Ta3W3CN5 (Pm)

This crystal was built from Nb3W3CN5 (Pm; itself made from WN by substitution) by replacing Nb by Ta.

Structure relaxed by LDA in the program VASP. Relaxed separately: the machine-learned potential SevenNet-0.

Computing times, on virtual CPUs of a shared server
Method | k-points | One run
LDA (VASP) | 6×11×4 | 3 min on 2 CPUs
r2SCAN (VASP) | 6×11×4 | 2.9 min on 4 CPUs
SevenNet-0 | n/a | under 1 s on 1 CPU
One run is the wall time to compute the 12-atom cell from scratch, at fixed geometry with those k-points, plus any analysis of its bands, orbitals and charges, which differs between methods.

The density of states is a broadened average over interpolated bands, and can be 20% or more from the value at the Fermi level itself. The formation energy's elemental references include diamond-cubic C.

Property | Method and value
Formation energy (eV/atom) | LDA gives −1.007, SevenNet-0 gives −0.499
Volume per atom (Å³) | LDA gives 10.27, SevenNet-0 gives 10.85
Bulk modulus (GPa) | SevenNet-0 gives 323
Density of states within 0.4 eV of E_F (states/eV per atom) | LDA gives 0.27

It has no band gap in LDA, and the states at the Fermi level are mainly W d and Ta d.

At 0 K, SevenNet-0 finds no imaginary vibration in a supercell of 48 atoms.

The crystal is monoclinic (Pm). Its primitive cell in POSCAR format:
Ta3W3CN5
1.0
5.003 0 -0.0024
0 2.8955 0
-0.0153 0 8.5091
C N Ta W
1 5 3 3
Direct
0.1653 0 0.6651
0.1667 0 0.0019
0.1678 0 0.3329
0.6649 0.5 0.0004
0.6679 0.5 0.3319
0.6677 0.5 0.6672
0.998 0.5 0.8331
0.5004 0 0.1663
0.5009 0 0.5006
0.9997 0.5 0.167
0.0027 0.5 0.5011
0.498 0 0.8325